Relaxed structures: TiHfCN

One point defect at a time was put into TiHfCN: C vacancy; Ti vacancy; C interstitial. The perfect cell has 32 atoms. Its lattice was held, and the atoms relaxed.

A neutral C vacancy in TiHfCN (P4/mmm), 32-atom cell, relaxed in r2SCAN (VASP):
{"group": "I4/mmm", "cell": {"a": 8.845, "c": 8.962}, "sites": [["C", "2b", 0, 0, 0.5], ["C", "4c", 0, 0.5, 0], ["C", "8h", 0.2474, 0.2474, 0], ["Hf", "4d", 0, 0.5, 0.25], ["Hf", "4e", 0, 0, 0.2568], ["Hf", "8f", 0.25, 0.25, 0.25], ["N", "16n", 0, 0.2488, 0.2479], ["Ti", "8i", 0, 0.2643, 0], ["Ti", "8j", 0, 0.2484, 0.5]]}

A neutral C vacancy in TiHfCN (P4/mmm), 32-atom cell, relaxed in PBEsol (VASP):
{"group": "I4/mmm", "cell": {"a": 8.793, "c": 8.895}, "sites": [["C", "2b", 0, 0, 0.5], ["C", "4c", 0, 0.5, 0], ["C", "8h", 0.2475, 0.2475, 0], ["Hf", "4d", 0, 0.5, 0.25], ["Hf", "4e", 0, 0, 0.2561], ["Hf", "8f", 0.25, 0.25, 0.25], ["N", "16n", 0, 0.2488, 0.2477], ["Ti", "8i", 0, 0.2644, 0], ["Ti", "8j", 0, 0.2484, 0.5]]}

A neutral Ti vacancy in TiHfCN (P4/mmm), 32-atom cell, relaxed in r2SCAN (VASP):
{"group": "I4/mmm", "cell": {"a": 8.845, "c": 8.962}, "sites": [["C", "8i", 0, 0.2617, 0], ["C", "8j", 0, 0.2502, 0.5], ["Hf", "16n", 0, 0.2473, 0.246], ["N", "4d", 0, 0.5, 0.25], ["N", "4e", 0, 0, 0.2671], ["N", "8f", 0.25, 0.25, 0.25], ["Ti", "2b", 0, 0, 0.5], ["Ti", "4c", 0, 0.5, 0], ["Ti", "8h", 0.2488, 0.2488, 0]]}

A neutral Ti vacancy in TiHfCN (P4/mmm), 32-atom cell, relaxed in PBEsol (VASP):
{"group": "I4/mmm", "cell": {"a": 8.793, "c": 8.895}, "sites": [["C", "8i", 0, 0.2609, 0], ["C", "8j", 0, 0.2504, 0.5], ["Hf", "16n", 0, 0.2475, 0.2468], ["N", "4d", 0, 0.5, 0.25], ["N", "4e", 0, 0, 0.2669], ["N", "8f", 0.25, 0.25, 0.25], ["Ti", "2b", 0, 0, 0.5], ["Ti", "4c", 0, 0.5, 0], ["Ti", "8h", 0.2489, 0.2489, 0]]}

A neutral C interstitial in TiHfCN (P4/mmm), 32-atom cell, relaxed in r2SCAN (VASP):
{"group": "Fmm2", "cell": {"a": 12.509, "b": 12.509, "c": 8.962}, "sites": [["C", "4a", 0, 0, 0.4375], ["C", "8d", 0.1093, 0, 0.3754], ["C", "8d", 0.1277, 0, 0.8778], ["C", "16e", 0.1274, 0.2458, 0.8756], ["Hf", "8d", 0.119, 0, 0.6287], ["Hf", "8d", 0.1279, 0, 0.1247], ["Hf", "16e", 0.1263, 0.2478, 0.6258], ["N", "8c", 0, 0.1258, 0.1271], ["N", "8c", 0, 0.1342, 0.6406], ["N", "16e", 0.2495, 0.1233, 0.6272], ["Ti", "8c", 0, 0.1214, 0.8813], ["Ti", "8c", 0, 0.1487, 0.3622], ["Ti", "16e", 0.2492, 0.1265, 0.8781]]}

A neutral C interstitial in TiHfCN (P4/mmm), 32-atom cell, relaxed in PBEsol (VASP):
{"group": "Fmm2", "cell": {"a": 12.436, "b": 12.436, "c": 8.895}, "sites": [["C", "4a", 0, 0, 0.4369], ["C", "8d", 0.1091, 0, 0.3765], ["C", "8d", 0.1278, 0, 0.8782], ["C", "16e", 0.1275, 0.2453, 0.8753], ["Hf", "8d", 0.1202, 0, 0.6301], ["Hf", "8d", 0.1276, 0, 0.1249], ["Hf", "16e", 0.1263, 0.2479, 0.6254], ["N", "8c", 0, 0.1258, 0.1274], ["N", "8c", 0, 0.1332, 0.6386], ["N", "16e", 0.2498, 0.1233, 0.6274], ["Ti", "8c", 0, 0.1213, 0.881], ["Ti", "8c", 0, 0.1496, 0.3627], ["Ti", "16e", 0.2496, 0.1263, 0.8781]]}
